Relaxed structures: GeBiSb3Te7

A uniaxial stress strained GeBiSb3Te7 along [1-100]. Positive strain is tensile. The atoms and the rest of the lattice relaxed, so that the only stress is the imposed one.

GeBiSb3Te7 (P3m1), -0.8% uniaxial strain along [1-100], relaxed in rev-vdW-DF2 (Quantum ESPRESSO):
{"group": "Cm", "cell": {"a": 7.434, "b": 4.336, "c": 23.742, "beta": 90.28}, "sites": [["Bi", "2a", 0.1664, 0.5, 0.3437], ["Ge", "2a", 0.4998, 0.5, 0.5032], ["Sb", "2a", 0.1666, 0.5, 0.0818], ["Sb", "2a", 0.3334, 0, 0.6577], ["Sb", "2a", 0.3335, 0, 0.9149], ["Te", "2a", 0.0001, 0, 0.9982], ["Te", "2a", 0.0003, 0, 0.7299], ["Te", "2a", 0.1667, 0.5, 0.8423], ["Te", "2a", 0.1668, 0.5, 0.5734], ["Te", "2a", 0.3332, 0, 0.4324], ["Te", "2a", 0.3334, 0, 0.1542], ["Te", "2a", 0.4998, 0.5, 0.2682]]}

GeBiSb3Te7 (P3m1), -1.6% uniaxial strain along [1-100], relaxed in rev-vdW-DF2 (Quantum ESPRESSO):
{"group": "Cm", "cell": {"a": 7.374, "b": 4.343, "c": 23.833, "beta": 90.59}, "sites": [["Bi", "2a", 0.1661, 0.5, 0.3439], ["Ge", "2a", 0.4995, 0.5, 0.5032], ["Sb", "2a", 0.1668, 0.5, 0.0818], ["Sb", "2a", 0.3335, 0, 0.6575], ["Sb", "2a", 0.3337, 0, 0.915], ["Te", "2a", 0.0003, 0, 0.9982], ["Te", "2a", 0.0006, 0, 0.7297], ["Te", "2a", 0.1667, 0.5, 0.8424], ["Te", "2a", 0.1668, 0.5, 0.5733], ["Te", "2a", 0.3328, 0, 0.4325], ["Te", "2a", 0.3338, 0, 0.1542], ["Te", "2a", 0.4994, 0.5, 0.2684]]}

GeBiSb3Te7 (P3m1), -2.4% uniaxial strain along [1-100], relaxed in rev-vdW-DF2 (Quantum ESPRESSO):
{"group": "Cm", "cell": {"a": 7.315, "b": 4.352, "c": 23.908, "beta": 90.89}, "sites": [["Bi", "2a", 0.1659, 0.5, 0.3438], ["Ge", "2a", 0.4996, 0.5, 0.5032], ["Sb", "2a", 0.1667, 0.5, 0.0817], ["Sb", "2a", 0.3337, 0, 0.9151], ["Sb", "2a", 0.3337, 0, 0.6575], ["Te", "2a", 0.0002, 0, 0.9982], ["Te", "2a", 0.001, 0, 0.7297], ["Te", "2a", 0.1665, 0.5, 0.8425], ["Te", "2a", 0.167, 0.5, 0.5733], ["Te", "2a", 0.3327, 0, 0.4325], ["Te", "2a", 0.3339, 0, 0.1541], ["Te", "2a", 0.4991, 0.5, 0.2684]]}

GeBiSb3Te7 (P3m1), -2.4% uniaxial strain along [1-100], other dimensions held, relaxed in rev-vdW-DF2 (Quantum ESPRESSO):
{"group": "Cm", "cell": {"a": 7.314, "b": 4.327, "c": 23.663, "beta": 90.0}, "sites": [["Bi", "2a", 0.1688, 0.5, 0.6568], ["Ge", "2a", 0.4999, 0.5, 0.4968], ["Sb", "2a", 0.1648, 0.5, 0.9178], ["Sb", "2a", 0.3309, 0, 0.3419], ["Sb", "2a", 0.3348, 0, 0.0854], ["Te", "2a", 0.0042, 0, 0.7331], ["Te", "2a", 0.1661, 0.5, 0.4265], ["Te", "2a", 0.1698, 0.5, 0.1587], ["Te", "2a", 0.3301, 0, 0.8447], ["Te", "2a", 0.3343, 0, 0.5677], ["Te", "2a", 0.4964, 0.5, 0.269], ["Te", "2a", 0.4999, 0.5, 0.0018]]}
